Relaxed structures: PbCdSnTe3

In PbCdSnTe3, every Te atom was replaced by S or Se. Each began in the structure of PbCdSnTe3, and the atoms and the lattice relaxed within its symmetry.

PbCdSnTe3 (P3m1), relaxed in HSE06:
{"group": "P3m1", "cell": {"a": 4.481, "c": 10.879}, "sites": [["Cd", "1a", 0, 0, 0.1673], ["Pb", "1c", "2/3", "1/3", 0.8364], ["Sn", "1b", "1/3", "2/3", 0.4914], ["Te", "1a", 0, 0, 0.6605], ["Te", "1b", "1/3", "2/3", 0.0204], ["Te", "1c", "2/3", "1/3", 0.3241]]}

PbCdSnS3 (P3m1), relaxed in r2SCAN:
{"group": "P3m1", "cell": {"a": 4.071, "c": 9.939}, "sites": [["Cd", "1a", 0, 0, 0.1687], ["Pb", "1c", "2/3", "1/3", 0.8393], ["S", "1a", 0, 0, 0.6597], ["S", "1b", "1/3", "2/3", 0.0235], ["S", "1c", "2/3", "1/3", 0.3194], ["Sn", "1b", "1/3", "2/3", 0.4893]]}

PbCdSnSe3 (P3m1), relaxed in r2SCAN:
{"group": "P3m1", "cell": {"a": 4.224, "c": 10.301}, "sites": [["Cd", "1a", 0, 0, 0.1685], ["Pb", "1c", "2/3", "1/3", 0.8386], ["Se", "1a", 0, 0, 0.66], ["Se", "1b", "1/3", "2/3", 0.0223], ["Se", "1c", "2/3", "1/3", 0.3204], ["Sn", "1b", "1/3", "2/3", 0.4902]]}

PbCdSnSe3 (P3m1), relaxed in HSE06:
{"group": "P3m1", "cell": {"a": 4.226, "c": 10.285}, "sites": [["Cd", "1a", 0, 0, 0.1675], ["Pb", "1c", "2/3", "1/3", 0.8379], ["Se", "1a", 0, 0, 0.6609], ["Se", "1b", "1/3", "2/3", 0.0227], ["Se", "1c", "2/3", "1/3", 0.3211], ["Sn", "1b", "1/3", "2/3", 0.4899]]}
